Relaxed structures: MgAlB4

Films of MgAlB4 with (11-20) faces were cut to different thicknesses. Each has the bulk's composition, and bare surfaces. The in-plane lattice was held at the bulk's, and all atoms relaxed.

The (11-20) surface of MgAlB4 (P6/mmm), 4.5 Å film, relaxed in r2SCAN (VASP):
18
Lattice="6.7035 0 0 0 5.2464 0 0 0 16.0303" pbc="T T F"
Mg 0 2.623 6.33
Al 3.352 2.623 6.371
B 1.887 0.823 6.574
B 4.817 0.823 6.574
B 1.887 4.423 6.574
B 4.817 4.423 6.574
Mg 0 0 8.015
Al 3.352 0 8.015
B 1.747 1.78 8.015
B 4.956 1.78 8.015
B 1.747 3.466 8.015
B 4.956 3.466 8.015
B 1.887 0.823 9.456
B 4.817 0.823 9.456
B 1.887 4.423 9.456
B 4.817 4.423 9.456
Mg 0 2.623 9.701
Al 3.352 2.623 9.659

The (11-20) surface of MgAlB4 (P6/mmm), 4.5 Å film, relaxed in PBEsol (VASP):
18
Lattice="6.6969 0 0 0 5.2487 0 0 0 16.0303" pbc="T T F"
Mg 0 2.624 6.327
Al 3.348 2.624 6.369
B 1.885 0.826 6.572
B 4.812 0.826 6.572
B 1.885 4.423 6.572
B 4.812 4.423 6.572
Mg 0 0 8.015
Al 3.348 0 8.015
B 1.75 1.781 8.015
B 4.947 1.781 8.015
B 1.75 3.467 8.015
B 4.947 3.467 8.015
B 1.885 0.826 9.458
B 4.812 0.826 9.458
B 1.885 4.423 9.458
B 4.812 4.423 9.458
Mg 0 2.624 9.703
Al 3.348 2.624 9.661

The (11-20) surface of MgAlB4 (P6/mmm), 6.1 Å film, relaxed in r2SCAN (VASP):
24
Lattice="6.7035 0 0 0 5.2464 0 0 0 17.5455" pbc="T T F"
Mg 0 2.623 6.358
Al 3.352 2.623 6.394
B 1.899 0.808 6.603
B 4.804 0.808 6.603
B 1.899 4.438 6.603
B 4.804 4.438 6.603
Mg 0 0 7.928
B 1.739 1.769 7.993
B 4.964 1.769 7.993
B 1.739 3.477 7.993
B 4.964 3.477 7.993
Al 3.352 0 8.084
Al 3.352 2.623 9.461
B 1.739 0.854 9.552
B 4.964 0.854 9.552
Mg 0 2.623 9.617
B 1.739 4.392 9.552
B 4.964 4.392 9.552
B 1.899 1.815 10.942
B 4.804 1.815 10.942
B 1.899 3.431 10.942
B 4.804 3.431 10.942
Mg 0 0 11.187
Al 3.352 0 11.151

The (11-20) surface of MgAlB4 (P6/mmm), 6.1 Å film, relaxed in PBEsol (VASP):
24
Lattice="6.6969 0 0 0 5.2487 0 0 0 17.5455" pbc="T T F"
Mg 0 2.624 6.354
Al 3.348 2.624 6.377
B 1.905 0.812 6.598
B 4.792 0.812 6.598
B 1.905 4.437 6.598
B 4.792 4.437 6.598
Mg 0 0 7.924
B 1.738 1.77 7.996
B 4.959 1.77 7.996
B 1.738 3.479 7.996
B 4.959 3.479 7.996
Al 3.348 0 8.091
B 1.738 0.855 9.549
B 4.959 0.855 9.549
Al 3.348 2.624 9.454
B 1.738 4.394 9.549
B 4.959 4.394 9.549
Mg 0 2.624 9.621
B 1.905 1.813 10.948
B 4.792 1.813 10.948
B 1.905 3.436 10.948
B 4.792 3.436 10.948
Mg 0 0 11.191
Al 3.348 0 11.168

The (11-20) surface of MgAlB4 (P6/mmm), 7.6 Å film, relaxed in r2SCAN (VASP):
30
Lattice="6.7035 0 0 0 5.2464 0 0 0 19.0606" pbc="T T F"
Mg 0 2.623 6.341
Al 3.352 2.623 6.359
B 1.93 0.813 6.581
B 4.773 0.813 6.581
B 1.93 4.433 6.581
B 4.773 4.433 6.581
Mg 0 0 7.912
B 1.746 1.77 8
B 4.958 1.77 8
B 1.746 3.476 8
B 4.958 3.476 8
Al 3.352 0 8.102
B 1.754 0.868 9.53
B 4.95 0.868 9.53
Mg 0 2.623 9.53
Al 3.352 2.623 9.53
B 1.754 4.378 9.53
B 4.95 4.378 9.53
Al 3.352 0 10.958
Mg 0 0 11.149
B 1.746 1.77 11.06
B 4.958 1.77 11.06
B 1.746 3.476 11.06
B 4.958 3.476 11.06
B 1.93 0.813 12.479
B 4.773 0.813 12.479
B 1.93 4.433 12.479
B 4.773 4.433 12.479
Mg 0 2.623 12.72
Al 3.352 2.623 12.701

The (11-20) surface of MgAlB4 (P6/mmm), 7.6 Å film, relaxed in PBEsol (VASP):
30
Lattice="6.6969 0 0 0 5.2487 0 0 0 19.0606" pbc="T T F"
Mg 0 2.624 6.339
Al 3.348 2.624 6.352
B 1.934 0.817 6.577
B 4.763 0.817 6.577
B 1.934 4.432 6.577
B 4.763 4.432 6.577
Mg 0 0 7.905
B 1.747 1.77 8.003
B 4.95 1.77 8.003
B 1.747 3.479 8.003
B 4.95 3.479 8.003
Al 3.348 0 8.101
B 1.749 0.867 9.53
B 4.948 0.867 9.53
Mg 0 2.624 9.53
Al 3.348 2.624 9.53
B 1.749 4.381 9.53
B 4.948 4.381 9.53
Al 3.348 0 10.96
B 1.747 1.77 11.057
B 4.95 1.77 11.057
B 1.747 3.479 11.057
B 4.95 3.479 11.057
Mg 0 0 11.155
B 1.934 0.817 12.484
B 4.763 0.817 12.484
B 1.934 4.432 12.484
B 4.763 4.432 12.484
Mg 0 2.624 12.721
Al 3.348 2.624 12.709

The (11-20) surface of MgAlB4 (P6/mmm), 9.1 Å film, relaxed in r2SCAN (VASP):
36
Lattice="6.7035 0 0 0 5.2464 0 0 0 20.5758" pbc="T T F"
Mg 0 2.623 6.333
Al 3.352 2.623 6.383
B 1.904 0.807 6.587
B 4.8 0.807 6.587
B 1.904 4.439 6.587
B 4.8 4.439 6.587
Mg 0 0 7.895
B 1.753 1.769 7.996
B 4.951 1.769 7.996
B 1.753 3.477 7.996
B 4.951 3.477 7.996
Al 3.352 0 8.08
B 1.766 0.867 9.537
B 4.937 0.867 9.537
Mg 0 2.623 9.518
Al 3.352 2.623 9.528
B 1.766 4.379 9.537
B 4.937 4.379 9.537
Al 3.352 0 11.048
B 1.766 1.756 11.038
B 4.937 1.756 11.038
B 1.766 3.491 11.038
B 4.937 3.491 11.038
Mg 0 0 11.058
Al 3.352 2.623 12.495
B 1.753 0.854 12.579
B 4.951 0.854 12.579
B 1.753 4.392 12.579
B 4.951 4.392 12.579
Mg 0 2.623 12.681
B 1.904 1.816 13.989
B 4.8 1.816 13.989
B 1.904 3.43 13.989
B 4.8 3.43 13.989
Mg 0 0 14.243
Al 3.352 0 14.193

The (11-20) surface of MgAlB4 (P6/mmm), 9.1 Å film, relaxed in PBEsol (VASP):
36
Lattice="6.6969 0 0 0 5.2487 0 0 0 20.5758" pbc="T T F"
Mg 0 2.624 6.329
Al 3.348 2.624 6.367
B 1.911 0.812 6.581
B 4.786 0.812 6.581
B 1.911 4.437 6.581
B 4.786 4.437 6.581
Mg 0 0 7.89
B 1.754 1.769 7.998
B 4.943 1.769 7.998
B 1.754 3.48 7.998
B 4.943 3.48 7.998
Al 3.348 0 8.085
B 1.764 0.868 9.537
B 4.933 0.868 9.537
Mg 0 2.624 9.515
Al 3.348 2.624 9.519
B 1.764 4.381 9.537
B 4.933 4.381 9.537
B 1.764 1.756 11.039
B 4.933 1.756 11.039
B 1.764 3.493 11.039
B 4.933 3.493 11.039
Mg 0 0 11.061
Al 3.348 0 11.057
Al 3.348 2.624 12.491
B 1.754 0.855 12.577
B 4.943 0.855 12.577
B 1.754 4.394 12.577
B 4.943 4.394 12.577
Mg 0 2.624 12.686
B 1.911 1.813 13.995
B 4.786 1.813 13.995
B 1.911 3.436 13.995
B 4.786 3.436 13.995
Mg 0 0 14.247
Al 3.348 0 14.209
